Relaxed structures: V2Ni3

Films of V2Ni3 with (100) faces were cut to different thicknesses. Each has the bulk's composition, and bare surfaces. Indices refer to the conventional cell of the ordered crystal (Cmcm). On the hexagonal axes of the simpler crystal in which V and Ni aren't told apart, (100) is of the type {11-20}. The in-plane lattice was held at the bulk's, and all atoms relaxed.

The (100) surface of V2Ni3 (Cmcm), 6.3 Å film, spin-polarized, relaxed in r2SCAN:
10
Lattice="4.3845 0 0 0 4.1168 0 0 0 18.1006" pbc="T T F"
Ni 0.829 1.029 6.532
Ni 3.555 3.088 6.532
V 3.081 1.029 7.722
V 1.304 3.088 7.722
Ni 0.774 1.029 9.05
Ni 3.61 3.088 9.05
V 3.081 1.029 10.379
V 1.304 3.088 10.379
Ni 0.829 1.029 11.569
Ni 3.555 3.088 11.569

The (100) surface of V2Ni3 (Cmcm), 6.3 Å film, spin-polarized, relaxed in PBEsol:
10
Lattice="4.3795 0 0 0 4.0843 0 0 0 18.1006" pbc="T T F"
Ni 0.87 1.021 6.507
Ni 3.51 3.063 6.507
V 3.123 1.021 7.698
V 1.256 3.063 7.698
Ni 0.781 1.021 9.05
Ni 3.598 3.063 9.05
V 3.123 1.021 10.402
V 1.256 3.063 10.402
Ni 0.87 1.021 11.593
Ni 3.51 3.063 11.593

The (100) surface of V2Ni3 (Cmcm), 19.0 Å film, spin-polarized, relaxed in r2SCAN:
30
Lattice="4.3845 0 0 0 4.1168 0 0 0 30.7397" pbc="T T F"
Ni 0.847 1.029 6.466
Ni 3.538 3.088 6.466
V 3.095 1.029 7.67
V 1.289 3.088 7.67
Ni 0.764 1.029 9.023
Ni 3.621 3.088 9.023
V 3.05 1.029 10.322
V 1.335 3.088 10.322
Ni 0.764 1.029 11.576
Ni 3.621 3.088 11.576
Ni 2.951 1.029 12.8
Ni 1.434 3.088 12.8
V 0.854 1.029 14.037
V 3.53 3.088 14.037
Ni 2.948 1.029 15.37
Ni 1.436 3.088 15.37
V 0.854 1.029 16.703
V 3.53 3.088 16.703
Ni 2.951 1.029 17.94
Ni 1.434 3.088 17.94
Ni 0.764 1.029 19.163
Ni 3.621 3.088 19.163
V 3.05 1.029 20.417
V 1.335 3.088 20.417
Ni 0.764 1.029 21.717
Ni 3.621 3.088 21.717
V 3.095 1.029 23.07
V 1.289 3.088 23.07
Ni 0.847 1.029 24.274
Ni 3.538 3.088 24.274

The (100) surface of V2Ni3 (Cmcm), 19.0 Å film, spin-polarized, relaxed in PBEsol:
30
Lattice="4.3795 0 0 0 4.0843 0 0 0 30.7397" pbc="T T F"
Ni 0.86 1.021 6.51
Ni 3.52 3.063 6.51
V 3.114 1.021 7.687
V 1.265 3.063 7.687
Ni 0.766 1.021 9.066
Ni 3.614 3.063 9.066
V 3.043 1.021 10.361
V 1.337 3.063 10.361
Ni 0.763 1.021 11.601
Ni 3.616 3.063 11.601
Ni 2.953 1.021 12.816
Ni 1.426 3.063 12.816
V 0.85 1.021 14.048
V 3.53 3.063 14.048
Ni 2.943 1.021 15.37
Ni 1.436 3.063 15.37
V 0.85 1.021 16.692
V 3.53 3.063 16.692
Ni 2.953 1.021 17.924
Ni 1.426 3.063 17.924
Ni 0.763 1.021 19.139
Ni 3.616 3.063 19.139
V 3.043 1.021 20.379
V 1.337 3.063 20.379
Ni 0.766 1.021 21.674
Ni 3.614 3.063 21.674
V 3.114 1.021 23.052
V 1.265 3.063 23.052
Ni 0.86 1.021 24.229
Ni 3.52 3.063 24.229
